Relaxed structures: Cu2ZnSiS2Te2

Biaxial strain was applied to Cu2ZnSiS2Te2 in the (001) plane. Positive strain is tensile. Indices refer to the conventional cell of the ordered crystal (C2). The atoms and the rest of the lattice relaxed, so that the only stress is the imposed one.

Cu2ZnSiS2Te2 (C2), relaxed in r2SCAN+D4+SOC (our DFT code):
{"group": "C2", "cell": {"a": 12.353, "b": 5.578, "c": 5.552, "beta": 115.34}, "sites": [["Cu", "4c", 0.2495, 0.9981, 0.3067], ["S", "4c", 0.1194, 0.2435, 0.3829], ["Si", "2b", 0, 0.0382, 0.5], ["Te", "4c", 0.1337, 0.7664, 0.8718], ["Zn", "2a", 0, 0.4717, 0]]}

Cu2ZnSiS2Te2 (C2), relaxed in SCAN+rVV10 (VASP):
{"group": "C2", "cell": {"a": 12.304, "b": 5.568, "c": 5.54, "beta": 115.48}, "sites": [["Cu", "4c", 0.2477, 0.9972, 0.3014], ["S", "4c", 0.1199, 0.2444, 0.3835], ["Si", "2b", 0, 0.0393, 0.5], ["Te", "4c", 0.1347, 0.765, 0.8717], ["Zn", "2a", 0, 0.4735, 0]]}

Cu2ZnSiS2Te2 (C2), relaxed in vdW-DF-cx (SIESTA):
{"group": "C2", "cell": {"a": 12.477, "b": 5.626, "c": 5.615, "beta": 115.28}, "sites": [["Cu", "4c", 0.25, 0.9958, 0.3152], ["S", "4c", 0.1199, 0.2439, 0.3804], ["Si", "2b", 0, 0.0377, 0.5], ["Te", "4c", 0.1358, 0.7676, 0.8723], ["Zn", "2a", 0, 0.4736, 0]]}

Cu2ZnSiS2Te2 (C2), -1.5% biaxial strain in the (001) plane, relaxed in HSE06 (our DFT code):
{"group": "C2", "cell": {"a": 12.298, "b": 5.543, "c": 5.672, "beta": 115.01}, "sites": [["Cu", "4c", 0.2491, 0.9942, 0.3051], ["S", "4c", 0.1174, 0.2434, 0.3818], ["Si", "2b", 0, 0.0367, 0.5], ["Te", "4c", 0.1331, 0.7707, 0.867], ["Zn", "2a", 0, 0.4726, 0]]}

Cu2ZnSiS2Te2 (C2), -1.5% biaxial strain in the (001) plane, relaxed in PBEsol (our DFT code):
{"group": "C2", "cell": {"a": 12.083, "b": 5.477, "c": 5.63, "beta": 115.28}, "sites": [["Cu", "4c", 0.2493, 0.9947, 0.3061], ["S", "4c", 0.1218, 0.247, 0.3824], ["Si", "2b", 0, 0.0387, 0.5], ["Te", "4c", 0.1352, 0.7676, 0.873], ["Zn", "2a", 0, 0.4687, 0]]}

Cu2ZnSiS2Te2 (C2), -1.5% biaxial strain in the (001) plane, relaxed in r2SCAN (our DFT code):
{"group": "C2", "cell": {"a": 12.218, "b": 5.517, "c": 5.65, "beta": 115.15}, "sites": [["Cu", "4c", 0.2494, 0.9953, 0.3053], ["S", "4c", 0.1199, 0.2451, 0.3828], ["Si", "2b", 0, 0.0381, 0.5], ["Te", "4c", 0.1337, 0.7685, 0.8705], ["Zn", "2a", 0, 0.4701, 0]]}

Cu2ZnSiS2Te2 (C2), -1.5% biaxial strain in the (001) plane, relaxed in r2SCAN+D4+SOC (our DFT code):
{"group": "C2", "cell": {"a": 12.168, "b": 5.494, "c": 5.627, "beta": 115.14}, "sites": [["Cu", "4c", 0.2493, 0.9954, 0.3057], ["S", "4c", 0.12, 0.2457, 0.3826], ["Si", "2b", 0, 0.0381, 0.5], ["Te", "4c", 0.1338, 0.7681, 0.8712], ["Zn", "2a", 0, 0.4694, 0]]}

Cu2ZnSiS2Te2 (C2), -1.5% biaxial strain in the (001) plane, relaxed in SCAN+rVV10 (VASP):
{"group": "C2", "cell": {"a": 12.12, "b": 5.484, "c": 5.614, "beta": 115.26}, "sites": [["Cu", "4c", 0.2482, 0.9951, 0.3008], ["S", "4c", 0.1207, 0.2463, 0.3834], ["Si", "2b", 0, 0.039, 0.5], ["Te", "4c", 0.1348, 0.7668, 0.8719], ["Zn", "2a", 0, 0.4705, 0]]}

Cu2ZnSiS2Te2 (C2), -1.5% biaxial strain in the (001) plane, relaxed in vdW-DF-cx (SIESTA):
{"group": "C2", "cell": {"a": 12.288, "b": 5.542, "c": 5.698, "beta": 115.03}, "sites": [["Cu", "4c", 0.2488, 0.9929, 0.3127], ["S", "4c", 0.1203, 0.2468, 0.3807], ["Si", "2b", 0, 0.0374, 0.5], ["Te", "4c", 0.136, 0.7693, 0.8714], ["Zn", "2a", 0, 0.4707, 0]]}

Cu2ZnSiS2Te2 (C2), -0.75% biaxial strain in the (001) plane, relaxed in HSE06 (our DFT code):
{"group": "C2", "cell": {"a": 12.391, "b": 5.585, "c": 5.636, "beta": 115.11}, "sites": [["Cu", "4c", 0.2493, 0.9957, 0.3054], ["S", "4c", 0.117, 0.2423, 0.382], ["Si", "2b", 0, 0.0366, 0.5], ["Te", "4c", 0.1329, 0.7699, 0.8673], ["Zn", "2a", 0, 0.4735, 0]]}

Cu2ZnSiS2Te2 (C2), -0.75% biaxial strain in the (001) plane, relaxed in PBEsol (our DFT code):
{"group": "C2", "cell": {"a": 12.175, "b": 5.519, "c": 5.592, "beta": 115.4}, "sites": [["Cu", "4c", 0.2494, 0.996, 0.3066], ["S", "4c", 0.1216, 0.2459, 0.3826], ["Si", "2b", 0, 0.0388, 0.5], ["Te", "4c", 0.1351, 0.7667, 0.8731], ["Zn", "2a", 0, 0.47, 0]]}

Cu2ZnSiS2Te2 (C2), -0.75% biaxial strain in the (001) plane, relaxed in r2SCAN (our DFT code):
{"group": "C2", "cell": {"a": 12.311, "b": 5.559, "c": 5.613, "beta": 115.26}, "sites": [["Cu", "4c", 0.2494, 0.9966, 0.3057], ["S", "4c", 0.1196, 0.244, 0.3829], ["Si", "2b", 0, 0.0382, 0.5], ["Te", "4c", 0.1336, 0.7676, 0.8707], ["Zn", "2a", 0, 0.4714, 0]]}

Cu2ZnSiS2Te2 (C2), -0.75% biaxial strain in the (001) plane, relaxed in r2SCAN+D4+SOC (our DFT code):
{"group": "C2", "cell": {"a": 12.261, "b": 5.536, "c": 5.589, "beta": 115.25}, "sites": [["Cu", "4c", 0.2494, 0.9967, 0.3063], ["S", "4c", 0.1197, 0.2446, 0.3826], ["Si", "2b", 0, 0.0382, 0.5], ["Te", "4c", 0.1338, 0.7672, 0.8714], ["Zn", "2a", 0, 0.4708, 0]]}

Cu2ZnSiS2Te2 (C2), -0.75% biaxial strain in the (001) plane, relaxed in vdW-DF-cx (SIESTA):
{"group": "C2", "cell": {"a": 12.382, "b": 5.584, "c": 5.655, "beta": 115.14}, "sites": [["Cu", "4c", 0.2495, 0.9939, 0.3143], ["S", "4c", 0.1201, 0.2453, 0.3802], ["Si", "2b", 0, 0.0378, 0.5], ["Te", "4c", 0.1359, 0.7685, 0.8717], ["Zn", "2a", 0, 0.4727, 0]]}

Cu2ZnSiS2Te2 (C2), +0.75% biaxial strain in the (001) plane, relaxed in HSE06 (our DFT code):
{"group": "C2", "cell": {"a": 12.579, "b": 5.67, "c": 5.563, "beta": 115.3}, "sites": [["Cu", "4c", 0.2495, 0.9989, 0.3055], ["S", "4c", 0.1163, 0.2402, 0.3827], ["Si", "2b", 0, 0.0363, 0.5], ["Te", "4c", 0.1324, 0.7684, 0.868], ["Zn", "2a", 0, 0.4747, 0]]}

Cu2ZnSiS2Te2 (C2), +0.75% biaxial strain in the (001) plane, relaxed in PBEsol (our DFT code):
{"group": "C2", "cell": {"a": 12.359, "b": 5.602, "c": 5.516, "beta": 115.59}, "sites": [["Cu", "4c", 0.2496, 0.9986, 0.3075], ["S", "4c", 0.1212, 0.2438, 0.3831], ["Si", "2b", 0, 0.039, 0.5], ["Te", "4c", 0.1349, 0.765, 0.8734], ["Zn", "2a", 0, 0.4723, 0]]}

Cu2ZnSiS2Te2 (C2), +0.75% biaxial strain in the (001) plane, relaxed in r2SCAN (our DFT code):
{"group": "C2", "cell": {"a": 12.497, "b": 5.643, "c": 5.539, "beta": 115.44}, "sites": [["Cu", "4c", 0.2495, 0.9991, 0.3063], ["S", "4c", 0.1189, 0.242, 0.3832], ["Si", "2b", 0, 0.0382, 0.5], ["Te", "4c", 0.1334, 0.766, 0.8711], ["Zn", "2a", 0, 0.4735, 0]]}

Cu2ZnSiS2Te2 (C2), +0.75% biaxial strain in the (001) plane, relaxed in r2SCAN+D4+SOC (our DFT code):
{"group": "C2", "cell": {"a": 12.447, "b": 5.62, "c": 5.514, "beta": 115.43}, "sites": [["Cu", "4c", 0.2496, 0.9994, 0.3071], ["S", "4c", 0.1191, 0.2425, 0.383], ["Si", "2b", 0, 0.0382, 0.5], ["Te", "4c", 0.1336, 0.7656, 0.872], ["Zn", "2a", 0, 0.4728, 0]]}

Cu2ZnSiS2Te2 (C2), +0.75% biaxial strain in the (001) plane, relaxed in SCAN+rVV10 (VASP):
{"group": "C2", "cell": {"a": 12.397, "b": 5.609, "c": 5.506, "beta": 115.54}, "sites": [["Cu", "4c", 0.2499, 0.9994, 0.3066], ["S", "4c", 0.1193, 0.2425, 0.3827], ["Si", "2b", 0, 0.038, 0.5], ["Te", "4c", 0.135, 0.7649, 0.8736], ["Zn", "2a", 0, 0.4745, 0]]}

Cu2ZnSiS2Te2 (C2), +0.75% biaxial strain in the (001) plane, relaxed in vdW-DF-cx (SIESTA):
{"group": "C2", "cell": {"a": 12.57, "b": 5.668, "c": 5.578, "beta": 115.4}, "sites": [["Cu", "4c", 0.25, 0.4967, 0.6842], ["S", "4c", 0.1196, 0.2428, 0.3804], ["Si", "2b", 0, 0.038, 0.5], ["Te", "4c", 0.1356, 0.7667, 0.8722], ["Zn", "2a", 0, 0.4756, 0]]}

Cu2ZnSiS2Te2 (C2), +1.5% biaxial strain in the (001) plane, relaxed in HSE06 (our DFT code):
{"group": "C2", "cell": {"a": 12.673, "b": 5.712, "c": 5.525, "beta": 115.37}, "sites": [["Cu", "4c", 0.2495, 0.0003, 0.3053], ["S", "4c", 0.1158, 0.2392, 0.3829], ["Si", "2b", 0, 0.0362, 0.5], ["Te", "4c", 0.1321, 0.7677, 0.8683], ["Zn", "2a", 0, 0.4753, 0]]}

Cu2ZnSiS2Te2 (C2), +1.5% biaxial strain in the (001) plane, relaxed in PBEsol (our DFT code):
{"group": "C2", "cell": {"a": 12.451, "b": 5.644, "c": 5.477, "beta": 115.67}, "sites": [["Cu", "4c", 0.2496, 0.9998, 0.3079], ["S", "4c", 0.1209, 0.2429, 0.3833], ["Si", "2b", 0, 0.039, 0.5], ["Te", "4c", 0.1347, 0.7642, 0.8736], ["Zn", "2a", 0, 0.4733, 0]]}

Cu2ZnSiS2Te2 (C2), +1.5% biaxial strain in the (001) plane, relaxed in r2SCAN (our DFT code):
{"group": "C2", "cell": {"a": 12.591, "b": 5.685, "c": 5.502, "beta": 115.51}, "sites": [["Cu", "4c", 0.2495, 0.0003, 0.3063], ["S", "4c", 0.1185, 0.2411, 0.3834], ["Si", "2b", 0, 0.0382, 0.5], ["Te", "4c", 0.1333, 0.7653, 0.8713], ["Zn", "2a", 0, 0.4744, 0]]}

Cu2ZnSiS2Te2 (C2), +1.5% biaxial strain in the (001) plane, relaxed in r2SCAN+D4+SOC (our DFT code):
{"group": "C2", "cell": {"a": 12.54, "b": 5.661, "c": 5.475, "beta": 115.5}, "sites": [["Cu", "4c", 0.2496, 0.0006, 0.3073], ["S", "4c", 0.1187, 0.2415, 0.3831], ["Si", "2b", 0, 0.0382, 0.5], ["Te", "4c", 0.1334, 0.7648, 0.8722], ["Zn", "2a", 0, 0.4739, 0]]}

Cu2ZnSiS2Te2 (C2), +1.5% biaxial strain in the (001) plane, relaxed in SCAN+rVV10 (VASP):
{"group": "C2", "cell": {"a": 12.49, "b": 5.651, "c": 5.471, "beta": 115.63}, "sites": [["Cu", "4c", 0.2483, 0.0005, 0.3019], ["S", "4c", 0.1192, 0.2422, 0.384], ["Si", "2b", 0, 0.0387, 0.5], ["Te", "4c", 0.1343, 0.7637, 0.8725], ["Zn", "2a", 0, 0.4746, 0]]}

Cu2ZnSiS2Te2 (C2), +1.5% biaxial strain in the (001) plane, relaxed in vdW-DF-cx (SIESTA):
{"group": "C2", "cell": {"a": 12.664, "b": 5.711, "c": 5.534, "beta": 115.48}, "sites": [["Cu", "4c", 0.2498, 0.4983, 0.6835], ["S", "4c", 0.1194, 0.2418, 0.3807], ["Si", "2b", 0, 0.0379, 0.5], ["Te", "4c", 0.1355, 0.7657, 0.8725], ["Zn", "2a", 0, 0.4766, 0]]}

Cu2ZnSiS2Te2 (C2), +1.5% biaxial strain in the (001) plane, other dimensions held, relaxed in HSE06 (our DFT code):
{"group": "C2", "cell": {"a": 12.673, "b": 5.712, "c": 5.615, "beta": 115.55}, "sites": [["Cu", "4c", 0.2493, 0.9995, 0.3034], ["S", "4c", 0.1159, 0.2393, 0.3835], ["Si", "2b", 0, 0.0365, 0.5], ["Te", "4c", 0.1319, 0.7685, 0.8672], ["Zn", "2a", 0, 0.4747, 0]]}

Cu2ZnSiS2Te2 (C2), +1.5% biaxial strain in the (001) plane, other dimensions held, relaxed in PBEsol (our DFT code):
{"group": "C2", "cell": {"a": 12.45, "b": 5.644, "c": 5.57, "beta": 115.84}, "sites": [["Cu", "4c", 0.2494, 0.999, 0.3062], ["S", "4c", 0.1212, 0.243, 0.384], ["Si", "2b", 0, 0.0392, 0.5], ["Te", "4c", 0.1347, 0.7651, 0.8728], ["Zn", "2a", 0, 0.4725, 0]]}

Cu2ZnSiS2Te2 (C2), +1.5% biaxial strain in the (001) plane, other dimensions held, relaxed in r2SCAN (our DFT code):
{"group": "C2", "cell": {"a": 12.59, "b": 5.685, "c": 5.592, "beta": 115.69}, "sites": [["Cu", "4c", 0.2494, 0.9997, 0.3047], ["S", "4c", 0.1187, 0.2412, 0.3841], ["Si", "2b", 0, 0.0383, 0.5], ["Te", "4c", 0.1331, 0.7662, 0.8706], ["Zn", "2a", 0, 0.4735, 0]]}

Cu2ZnSiS2Te2 (C2), +1.5% biaxial strain in the (001) plane, other dimensions held, relaxed in r2SCAN+D4+SOC (our DFT code):
{"group": "C2", "cell": {"a": 12.539, "b": 5.661, "c": 5.567, "beta": 115.68}, "sites": [["Cu", "4c", 0.2494, 0.9999, 0.3055], ["S", "4c", 0.1189, 0.2417, 0.3837], ["Si", "2b", 0, 0.0384, 0.5], ["Te", "4c", 0.1333, 0.7657, 0.8713], ["Zn", "2a", 0, 0.4731, 0]]}

Cu2ZnSiS2Te2 (C2), +1.5% biaxial strain in the (001) plane, other dimensions held, relaxed in vdW-DF-cx (SIESTA):
{"group": "C2", "cell": {"a": 12.663, "b": 5.711, "c": 5.631, "beta": 115.62}, "sites": [["Cu", "4c", 0.2498, 0.4977, 0.6859], ["S", "4c", 0.1197, 0.2419, 0.3817], ["Si", "2b", 0, 0.0379, 0.5], ["Te", "4c", 0.1354, 0.7668, 0.8719], ["Zn", "2a", 0, 0.4753, 0]]}
